Relaxed structures: Sc5ZrRu6

Films of Sc5ZrRu6 with (001) faces were cut to different thicknesses. Each has the bulk's composition, and bare surfaces. Indices refer to the conventional cell of the ordered crystal (Immm). On the cubic axes of the simpler crystal in which Sc and Zr aren't told apart, (001) is of the type {110}. The in-plane lattice was held at the bulk's, and all atoms relaxed.

Sc5ZrRu6 (Immm), relaxed in PBEsol:
{"group": "Immm", "cell": {"a": 4.492, "b": 6.363, "c": 13.459}, "sites": [["Ru", "4h", 0, 0.2474, 0.5], ["Ru", "8l", 0, 0.2516, 0.1656], ["Sc", "2a", 0, 0, 0], ["Sc", "4i", 0, 0, 0.3307], ["Sc", "4j", 0, 0.5, 0.3339], ["Zr", "2d", 0, 0.5, 0]]}

The (001) surface of Sc5ZrRu6 (Immm), 6.7 Å film, relaxed in r2SCAN:
12
Lattice="6.4177 0 0 0 4.5301 0 0 0 17.5574" pbc="T T F"
Sc 0 0 6.497
Sc 3.209 0 6.554
Ru 1.595 2.265 6.614
Ru 4.823 2.265 6.614
Ru 1.599 0 8.779
Ru 4.819 0 8.779
Zr 0 2.265 8.779
Sc 3.209 2.265 8.779
Ru 1.595 2.265 10.943
Ru 4.823 2.265 10.943
Sc 3.209 0 11.003
Sc 0 0 11.061

The (001) surface of Sc5ZrRu6 (Immm), 6.7 Å film, relaxed in PBEsol:
12
Lattice="6.3626 0 0 0 4.4918 0 0 0 17.5574" pbc="T T F"
Sc 0 0 6.499
Sc 3.181 0 6.556
Ru 1.585 2.246 6.645
Ru 4.778 2.246 6.645
Ru 1.585 0 8.779
Ru 4.778 0 8.779
Zr 0 2.246 8.779
Sc 3.181 2.246 8.779
Ru 1.585 2.246 10.912
Ru 4.778 2.246 10.912
Sc 3.181 0 11.001
Sc 0 0 11.059

The (001) surface of Sc5ZrRu6 (Immm), 13.5 Å film, relaxed in r2SCAN:
24
Lattice="6.4177 0 0 0 4.5301 0 0 0 24.287" pbc="T T F"
Sc 0 0 6.492
Sc 3.209 0 6.554
Ru 1.588 2.265 6.569
Ru 4.83 2.265 6.569
Ru 1.594 0 8.72
Ru 4.824 0 8.72
Zr 0 2.265 8.755
Sc 3.209 2.265 8.765
Sc 3.209 0 11.018
Ru 1.598 2.265 10.997
Ru 4.82 2.265 10.997
Sc 0 0 11.054
Sc 3.209 2.265 13.233
Ru 1.611 0 13.29
Ru 4.806 0 13.29
Sc 0 2.265 13.269
Sc 0 0 15.522
Zr 3.209 0 15.532
Ru 1.615 2.265 15.567
Ru 4.802 2.265 15.567
Ru 1.621 0 17.718
Ru 4.797 0 17.718
Sc 0 2.265 17.733
Sc 3.209 2.265 17.795

The (001) surface of Sc5ZrRu6 (Immm), 13.5 Å film, relaxed in PBEsol:
24
Lattice="6.3626 0 0 0 4.4918 0 0 0 24.287" pbc="T T F"
Sc 0 0 6.523
Sc 3.181 0 6.583
Ru 1.579 2.246 6.628
Ru 4.784 2.246 6.628
Ru 1.581 0 8.744
Ru 4.782 0 8.744
Zr 0 2.246 8.784
Sc 3.181 2.246 8.794
Sc 3.181 0 11.024
Ru 1.584 2.246 11.008
Ru 4.778 2.246 11.008
Sc 0 0 11.062
Sc 3.181 2.246 13.225
Ru 1.597 0 13.279
Ru 4.766 0 13.279
Sc 0 2.246 13.263
Sc 0 0 15.493
Zr 3.181 0 15.503
Ru 1.601 2.246 15.543
Ru 4.762 2.246 15.543
Ru 1.602 0 17.659
Ru 4.76 0 17.659
Sc 0 2.246 17.704
Sc 3.181 2.246 17.764

The (001) surface of Sc5ZrRu6 (Immm), 20.2 Å film, relaxed in r2SCAN:
36
Lattice="6.4177 0 0 0 4.5301 0 0 0 31.0166" pbc="T T F"
Sc 0 0 6.466
Sc 3.209 0 6.525
Ru 1.584 2.265 6.547
Ru 4.834 2.265 6.547
Ru 1.595 0 8.692
Ru 4.823 0 8.692
Zr 0 2.265 8.73
Sc 3.209 2.265 8.741
Sc 0 0 11.027
Sc 3.209 0 10.991
Ru 1.597 2.265 10.966
Ru 4.821 2.265 10.966
Sc 3.209 2.265 13.211
Ru 1.614 0 13.26
Ru 4.804 0 13.26
Sc 0 2.265 13.253
Sc 0 0 15.508
Zr 3.209 0 15.508
Ru 1.623 2.265 15.508
Ru 4.794 2.265 15.508
Ru 1.614 0 17.757
Ru 4.804 0 17.757
Sc 0 2.265 17.764
Sc 3.209 2.265 17.805
Sc 0 0 19.989
Sc 3.209 0 20.026
Ru 1.597 2.265 20.051
Ru 4.821 2.265 20.051
Ru 1.595 0 22.324
Ru 4.823 0 22.324
Zr 0 2.265 22.286
Sc 3.209 2.265 22.275
Sc 3.209 0 24.491
Ru 1.584 2.265 24.469
Ru 4.834 2.265 24.469
Sc 0 0 24.55

The (001) surface of Sc5ZrRu6 (Immm), 20.2 Å film, relaxed in PBEsol:
36
Lattice="6.3626 0 0 0 4.4918 0 0 0 31.0166" pbc="T T F"
Sc 0 0 6.524
Sc 3.181 0 6.583
Ru 1.575 2.246 6.635
Ru 4.787 2.246 6.635
Ru 1.582 0 8.744
Ru 4.781 0 8.744
Zr 0 2.246 8.787
Sc 3.181 2.246 8.797
Sc 3.181 0 11.025
Ru 1.584 2.246 11.005
Ru 4.779 2.246 11.005
Sc 0 0 11.064
Sc 3.181 2.246 13.23
Ru 1.6 0 13.279
Ru 4.763 0 13.279
Sc 0 2.246 13.272
Sc 0 0 15.508
Zr 3.181 0 15.508
Ru 1.608 2.246 15.508
Ru 4.755 2.246 15.508
Ru 1.6 0 17.738
Ru 4.763 0 17.738
Sc 0 2.246 17.744
Sc 3.181 2.246 17.787
Sc 0 0 19.953
Sc 3.181 0 19.991
Ru 1.584 2.246 20.012
Ru 4.779 2.246 20.012
Zr 0 2.246 22.229
Sc 3.181 2.246 22.219
Ru 1.582 0 22.273
Ru 4.781 0 22.273
Sc 3.181 0 24.434
Ru 1.575 2.246 24.382
Ru 4.787 2.246 24.382
Sc 0 0 24.492
